Crystal record: Hf2TaNb3N6 (R32)

The starting structure is that of NbN (P6_3/mmc), with 1/6 of the Nb replaced by Ta and 1/3 of the Nb replaced by Hf in one ordered arrangement.

How was it computed?
r2SCAN: meta-GGA DFT (our DFT code), gave the structure
HSE06: hybrid DFT (our DFT code), at the r2SCAN geometry
PBEsol: plane-wave DFT (our DFT code), relaxed for itself

Computing times, on virtual CPUs of a shared AMD EPYC server
Method | k-points | One run
r2SCAN (our DFT code) | 7×7×7 | 1.7 min on 1 CPU
PBEsol (our DFT code) | 7×7×7 | 62 s on 1 CPU
r2SCAN-L (VASP) | 7×7×7 | not given
r2SCAN+SOC (our DFT code) | 7×7×7 | 2.4 min on 2 CPUs
HSE06 (our DFT code) | 7×7×7 | 80 s on 8 CPUs
HSE12+SOC (our DFT code) | 7×7×7 | 14 min on 16 CPUs
PBEsol+DMFT (w2dynamics) | 8×8×8 | not given
One run is the wall time to compute the 12-atom cell from scratch, at fixed geometry with those k-points, plus any analysis of its bands, orbitals and charges, which differs between methods. DMFT's k-points and times are for primitive cells, which can have fewer atoms, and one run covers its bands and all the iterations of its loop.

HSE06 tends to make a metal's bands too wide and its moments too large, so a GGA is often nearer to measurement. The density of states is a broadened average over interpolated bands, and can be 20% or more from the value at the Fermi level itself.

Where are the atoms?
The crystal is trigonal (R32). Its primitive cell in POSCAR format:
Hf2TaNb3N6
1.0
2.6105 1.5072 5.5606
-2.6105 1.5072 5.5606
0 -3.0144 5.5606
N Nb Hf Ta
6 3 2 1
Direct
0.9151 0.5859 0.2441
0.7559 0.4141 0.0849
0.2441 0.9151 0.5859
0.0849 0.7559 0.4141
0.5859 0.2441 0.9151
0.4141 0.0849 0.7559
0.1667 0.5 0.8333
0.5 0.8333 0.1667
0.8333 0.1667 0.5
0.3334 0.3334 0.3334
0.6666 0.6666 0.6666
0 0 0

What does the calculation predict?
Formation energy (eV/atom): r2SCAN gives −1.451, PBEsol gives −1.460
Volume per atom (Å³): r2SCAN gives 10.94, PBEsol gives 10.74
Bulk modulus (GPa): PBEsol gives 320
Density of states within 0.4 eV of E_F (states/eV per atom): r2SCAN gives 0.31, HSE06 gives 0.25, PBEsol gives 0.31
Shear modulus (GPa): PBEsol gives 192

It has no band gap in r2SCAN, and the states at the Fermi level are mainly Hf d, Nb d and Ta d. It has none in HSE06 or HSE12+SOC either. The machine-learned potential SevenNet-l3i5 disagrees on the shear modulus, giving 129 GPa. Dynamical mean-field theory (PBEsol+DMFT in w2dynamics; U = 3.1 eV and J = 0.48 eV on Nb d; a static U of 6 eV on N p) describes the paramagnet at 600 K. Such results depend on U and J, and some true Mott insulators stay metals. The paramagnet is a Fermi liquid. It has a mass enhancement of 1.0 and no large unscreened d moment.

What is known of its stability?
At 0 K, the machine-learned potential SevenNet-l3i5 finds no imaginary vibration at the zone centre.